Relaxed structures: ZrMo3S8

Biaxial strain was applied to ZrMo3S8 in the (010) plane. Positive strain is tensile. Indices refer to the conventional cell of the ordered crystal (Pmm2). On the hexagonal axes of the simpler crystal in which Zr and Mo aren't told apart, (010) is of the type {0001}. The atoms and the rest of the lattice relaxed, so that the only stress is the imposed one.

ZrMo3S8 (Pmm2), -2.4% biaxial strain in the (010) plane, relaxed in PBE+D3(BJ) (GPAW):
{"group": "Pmm2", "cell": {"a": 3.15, "b": 12.054, "c": 5.499}, "sites": [["Mo", "1a", 0, 0, 0.334], ["Mo", "1c", 0.5, 0, 0.8339], ["Mo", "1d", 0.5, 0.5, 0.1623], ["S", "2g", 0, 0.1293, 0.6667], ["S", "2g", 0, 0.3692, 0.319], ["S", "2h", 0.5, 0.1293, 0.1669], ["S", "2h", 0.5, 0.3603, 0.843], ["Zr", "1b", 0, 0.5, 0.6786]]}

ZrMo3S8 (Pmm2), -1.2% biaxial strain in the (010) plane, relaxed in PBE+D3(BJ) (GPAW):
{"group": "Pmm2", "cell": {"a": 3.189, "b": 11.998, "c": 5.566}, "sites": [["Mo", "1a", 0, 0, 0.3335], ["Mo", "1c", 0.5, 0, 0.8335], ["Mo", "1d", 0.5, 0.5, 0.1627], ["S", "2g", 0, 0.1288, 0.6663], ["S", "2g", 0, 0.3696, 0.3189], ["S", "2h", 0.5, 0.1289, 0.1664], ["S", "2h", 0.5, 0.3611, 0.8442], ["Zr", "1b", 0, 0.5, 0.6789]]}

ZrMo3S8 (Pmm2), +1.2% biaxial strain in the (010) plane, relaxed in PBE+D3(BJ) (GPAW):
{"group": "Pmm2", "cell": {"a": 3.266, "b": 11.898, "c": 5.701}, "sites": [["Mo", "1a", 0, 0, 0.3333], ["Mo", "1c", 0.5, 0, 0.8333], ["Mo", "1d", 0.5, 0.5, 0.1637], ["S", "2g", 0, 0.1279, 0.666], ["S", "2g", 0, 0.3704, 0.3176], ["S", "2h", 0.5, 0.1279, 0.1663], ["S", "2h", 0.5, 0.363, 0.846], ["Zr", "1b", 0, 0.5, 0.6778]]}

ZrMo3S8 (Pmm2), +2.4% biaxial strain in the (010) plane, relaxed in PBE+D3(BJ) (GPAW):
{"group": "Pmm2", "cell": {"a": 3.305, "b": 11.847, "c": 5.769}, "sites": [["Mo", "1a", 0, 0, 0.3333], ["Mo", "1c", 0.5, 0, 0.8333], ["Mo", "1d", 0.5, 0.5, 0.1644], ["S", "2g", 0, 0.1275, 0.666], ["S", "2g", 0, 0.3707, 0.3168], ["S", "2h", 0.5, 0.1275, 0.1664], ["S", "2h", 0.5, 0.364, 0.8469], ["Zr", "1b", 0, 0.5, 0.6769]]}

ZrMo3S8 (Pmm2), +2.4% biaxial strain in the (010) plane, other dimensions held, relaxed in PBE+D3(BJ) (GPAW):
{"group": "Pmm2", "cell": {"a": 3.305, "b": 11.946, "c": 5.769}, "sites": [["Mo", "1a", 0, 0, 0.3333], ["Mo", "1c", 0.5, 0, 0.8333], ["Mo", "1d", 0.5, 0.5, 0.1643], ["S", "2g", 0, 0.1265, 0.6661], ["S", "2g", 0, 0.3716, 0.3168], ["S", "2h", 0.5, 0.1265, 0.1664], ["S", "2h", 0.5, 0.3649, 0.8468], ["Zr", "1b", 0, 0.5, 0.677]]}
